Relaxed structures: CdZnTe2

Biaxial strain was applied to CdZnTe2 in the (001) plane. Positive strain is tensile. Indices refer to the conventional cell of the ordered crystal (Pmn21). The atoms and the rest of the lattice relaxed, so that the only stress is the imposed one.

CdZnTe2 (Pmn21), relaxed in PBE+D3 (SIESTA):
{"group": "Pmn2_1", "cell": {"a": 4.435, "b": 7.781, "c": 7.238}, "sites": [["Cd", "2a", 0, 0.0926, 0.5021], ["Te", "2a", 0, 0.1, 0.1144], ["Te", "2a", 0, 0.4324, 0.6331], ["Zn", "2a", 0, 0.4223, 0.0004]]}

CdZnTe2 (Pmn21), -1% biaxial strain in the (001) plane, relaxed in r2SCAN (VASP):
{"group": "Pmn2_1", "cell": {"a": 4.411, "b": 7.719, "c": 7.366}, "sites": [["Cd", "2a", 0, 0.0918, 0.4973], ["Te", "2a", 0, 0.1009, 0.1156], ["Te", "2a", 0, 0.432, 0.6368], ["Zn", "2a", 0, 0.4233, 0.0003]]}

CdZnTe2 (Pmn21), -1% biaxial strain in the (001) plane, relaxed in PBE (VASP):
{"group": "Pmn2_1", "cell": {"a": 4.458, "b": 7.79, "c": 7.442}, "sites": [["Cd", "2a", 0, 0.0919, 0.4985], ["Te", "2a", 0, 0.0999, 0.1169], ["Te", "2a", 0, 0.4325, 0.6356], ["Zn", "2a", 0, 0.4219, 0.999]]}

CdZnTe2 (Pmn21), -1% biaxial strain in the (001) plane, relaxed in PBE+D3 (SIESTA):
{"group": "Pmn2_1", "cell": {"a": 4.391, "b": 7.702, "c": 7.297}, "sites": [["Cd", "2a", 0, 0.0942, 0.499], ["Te", "2a", 0, 0.0994, 0.1154], ["Te", "2a", 0, 0.4334, 0.636], ["Zn", "2a", 0, 0.4223, 0.9996]]}

CdZnTe2 (Pmn21), +1% biaxial strain in the (001) plane, relaxed in r2SCAN (VASP):
{"group": "Pmn2_1", "cell": {"a": 4.5, "b": 7.875, "c": 7.271}, "sites": [["Cd", "2a", 0, 0.0906, 0.5033], ["Te", "2a", 0, 0.1014, 0.1143], ["Te", "2a", 0, 0.4324, 0.6324], ["Zn", "2a", 0, 0.4221, 0]]}

CdZnTe2 (Pmn21), +1% biaxial strain in the (001) plane, relaxed in PBE (VASP):
{"group": "Pmn2_1", "cell": {"a": 4.548, "b": 7.947, "c": 7.348}, "sites": [["Cd", "2a", 0, 0.0904, 0.503], ["Te", "2a", 0, 0.1004, 0.1147], ["Te", "2a", 0, 0.4321, 0.6322], ["Zn", "2a", 0, 0.4216, 0.0001]]}

CdZnTe2 (Pmn21), +1% biaxial strain in the (001) plane, relaxed in PBE+D3 (SIESTA):
{"group": "Pmn2_1", "cell": {"a": 4.48, "b": 7.858, "c": 7.175}, "sites": [["Cd", "2a", 0, 0.0922, 0.505], ["Te", "2a", 0, 0.0999, 0.1128], ["Te", "2a", 0, 0.4328, 0.6307], ["Zn", "2a", 0, 0.4217, 0.0015]]}

CdZnTe2 (Pmn21), +2% biaxial strain in the (001) plane, relaxed in r2SCAN (VASP):
{"group": "Pmn2_1", "cell": {"a": 4.544, "b": 7.953, "c": 7.226}, "sites": [["Cd", "2a", 0, 0.0908, 0.5057], ["Te", "2a", 0, 0.1008, 0.1133], ["Te", "2a", 0, 0.4329, 0.6307], ["Zn", "2a", 0, 0.4208, 0.0003]]}

CdZnTe2 (Pmn21), +2% biaxial strain in the (001) plane, relaxed in PBE (VASP):
{"group": "Pmn2_1", "cell": {"a": 4.593, "b": 8.026, "c": 7.305}, "sites": [["Cd", "2a", 0, 0.0895, 0.5049], ["Te", "2a", 0, 0.1006, 0.1137], ["Te", "2a", 0, 0.4317, 0.6307], ["Zn", "2a", 0, 0.4216, 0.0007]]}

CdZnTe2 (Pmn21), +2% biaxial strain in the (001) plane, relaxed in PBE+D3 (SIESTA):
{"group": "Pmn2_1", "cell": {"a": 4.524, "b": 7.936, "c": 7.118}, "sites": [["Cd", "2a", 0, 0.0919, 0.5077], ["Te", "2a", 0, 0.0997, 0.1113], ["Te", "2a", 0, 0.4332, 0.6285], ["Zn", "2a", 0, 0.4209, 0.0025]]}

CdZnTe2 (Pmn21), +2% biaxial strain in the (001) plane, other dimensions held, relaxed in r2SCAN (VASP):
{"group": "Pmn2_1", "cell": {"a": 4.544, "b": 7.953, "c": 7.32}, "sites": [["Cd", "2a", 0, 0.091, 0.5028], ["Te", "2a", 0, 0.1002, 0.1138], ["Te", "2a", 0, 0.4325, 0.6324], ["Zn", "2a", 0, 0.4206, 0.0009]]}

CdZnTe2 (Pmn21), +2% biaxial strain in the (001) plane, other dimensions held, relaxed in PBE (VASP):
{"group": "Pmn2_1", "cell": {"a": 4.593, "b": 8.026, "c": 7.394}, "sites": [["Cd", "2a", 0, 0.0895, 0.5031], ["Te", "2a", 0, 0.1004, 0.1148], ["Te", "2a", 0, 0.4315, 0.6318], ["Zn", "2a", 0, 0.4214, 0.0003]]}

CdZnTe2 (Pmn21), +2% biaxial strain in the (001) plane, other dimensions held, relaxed in PBE+D3 (SIESTA):
{"group": "Pmn2_1", "cell": {"a": 4.524, "b": 7.936, "c": 7.237}, "sites": [["Cd", "2a", 0, 0.0913, 0.5054], ["Te", "2a", 0, 0.0999, 0.1133], ["Te", "2a", 0, 0.4327, 0.6303], ["Zn", "2a", 0, 0.4211, 0.001]]}
